LiZrIn6 (P4/mmm)

This crystal was modelled from MgZrIn6 (P4/mmm) by replacing Mg by Li.

Our DFT code relaxed the cell in r2SCAN, with our DFT code's soft PAW datasets, plane waves to 500 eV, Gaussian smearing of 0.1 eV. A copy was also relaxed with PBEsol (our DFT code) and the machine-learned potential PET-MAD-S 1.6.

Computing times, on virtual CPUs of a shared AMD EPYC server
Method | k-points | One run
r2SCAN (our DFT code) | 6×6×8 | 49 s on 1 CPU
PBEsol (our DFT code) | 6×6×8 | 29 s on 1 CPU
MGGAC (VASP) | 6×6×8 | not given
HSE06 (our DFT code) | 5×5×7 | 44 s on 4 CPUs
PET-MAD-S 1.6 | n/a | under 1 s on 1 CPU
One run is the wall time to compute the 8-atom cell from scratch, at fixed geometry with those k-points, plus any analysis of its bands, orbitals and charges, which differs between methods.

The resistivity is only the part that phonons cause in a perfect, ordered crystal, by the Boltzmann equation with harmonic phonons and no thermal expansion. In tests, half of 74 compounds measured 1.1 to 2 times r2SCAN's value, or 1.2 to 2.1 times PBEsol's, in part from their defects. A quarter measured more, carbides often several times as much, and a few about a third less than was computed. The mean over directions is the inverse of the mean conductivity, and is near a polycrystal's value.

data_LiZrIn6
_symmetry_space_group_name_H-M 'P4/mmm'
_symmetry_Int_Tables_number 123
_cell_length_a 6.351
_cell_length_b 6.351
_cell_length_c 4.436
_cell_angle_alpha 90
_cell_angle_beta 90
_cell_angle_gamma 90
loop_
_atom_site_label
_atom_site_fract_x
_atom_site_fract_y
_atom_site_fract_z
Li1 0 0 0
Zr1 0.5 0.5 0
In1 0 0.5 0
In2 0.2466 0.2466 0.5

Formation energy (eV/atom): r2SCAN gives −0.252, PBEsol gives −0.216, PET-MAD-S 1.6 gives −0.278
Volume per atom (Å³): r2SCAN gives 22.37, PBEsol gives 21.84, PET-MAD-S 1.6 gives 22.25
Resistivity from phonons at 300 K (mean over directions), in μΩ cm: r2SCAN gives 26.6, PBEsol gives 25.5
Bulk modulus (GPa): PBEsol gives 61, PET-MAD-S 1.6 gives 58

It has no band gap in r2SCAN, and the states at the Fermi level are mainly In p and Zr d. It has none in HSE06 either.

At 0 K, r2SCAN finds no imaginary vibration in a supercell of 96 atoms.